Computed properties of CrWMo2Pt8 (I4/mmm)

CrWMo2Pt8 was built from WMoPt4 (P4/mmm) by replacing 50% of the W by Cr in an ordered pattern.

Method
Our DFT code relaxed the cell in r2SCAN, with our DFT code's soft PAW datasets, plane waves to 500 eV, Gaussian smearing of 0.1 eV. A copy was also relaxed with the hybrid HSE06 (our DFT code) and PBEsol (our DFT code).

Computing times, on virtual CPUs of a shared AMD EPYC server
Method | k-points | One run
r2SCAN (our DFT code) | 8×8×8 | 2.3 min on 2 CPUs
PBEsol (our DFT code) | 8×8×8 | 2.6 min on 1 CPU
r2SCAN-L (VASP) | 8×8×8 | not given
TPSS (VASP) | 8×8×8 | not given
HSE06 (our DFT code) | 8×8×8 | 2.2 min on 16 CPUs
PBEsol+DMFT (w2dynamics) | 10×10×10 | not given
One run is the wall time to compute the 12-atom cell from scratch, at fixed geometry with those k-points, plus any analysis of its bands, orbitals and charges, which differs between methods. DMFT's k-points and times are for primitive cells, which can have fewer atoms, and one run covers its bands and all the iterations of its loop.

r2SCAN tends to overstate a metal's moments. HSE06 tends to make a metal's bands too wide and its moments too large, so a GGA is often nearer to measurement. Bulk CrWMo2Pt8 was computed with parallel spins. At its relaxed geometry under PBEsol, the lower of two antiparallel starts ends within 15 meV per magnetic atom, so the true order is left open. That test may not hold for r2SCAN, which finds much larger moments.

Structure
The crystal is tetragonal, I4/mmm (No. 139), with a = 3.896 Å, c = 23.801 Å. Its sites are Mo 4d (0, 1/2, 1/4); Cr 2a (0, 0, 0); W 2b (0, 0, 1/2); Pt 4e (0, 0, 0.1689), 4e (0, 0, 0.3303), 8g (0, 1/2, 0.0780).

Properties
Property | Method and value
Formation energy (eV/atom) | r2SCAN gives −0.317, HSE06 gives −0.326, PBEsol gives −0.323
Spin moment per atom (μB) | r2SCAN gives 0.12, HSE06 gives 0.06, PBEsol gives 0.06
Volume per atom (Å³) | r2SCAN gives 15.05, HSE06 gives 14.94, PBEsol gives 14.72
Bulk modulus (GPa) | PBEsol gives 282

It has no band gap in r2SCAN, and the states at the Fermi level are mainly Pt d and Mo d. It has none in HSE06 either. Dynamical mean-field theory (PBEsol+DMFT in w2dynamics; U = 4.5 eV and J = 0.7 eV on Cr d; U = 3.2 eV and J = 0.53 eV on Mo d) describes the paramagnet at 600 K. Such results depend on U and J. The paramagnet is a metal whose quasiparticles are damped, so its mass enhancement is rough. It has a mass enhancement of 1.4 and unscreened d moments of up to 1.1 μB.

Stability
At 0 K, r2SCAN finds no imaginary vibration at the zone centre.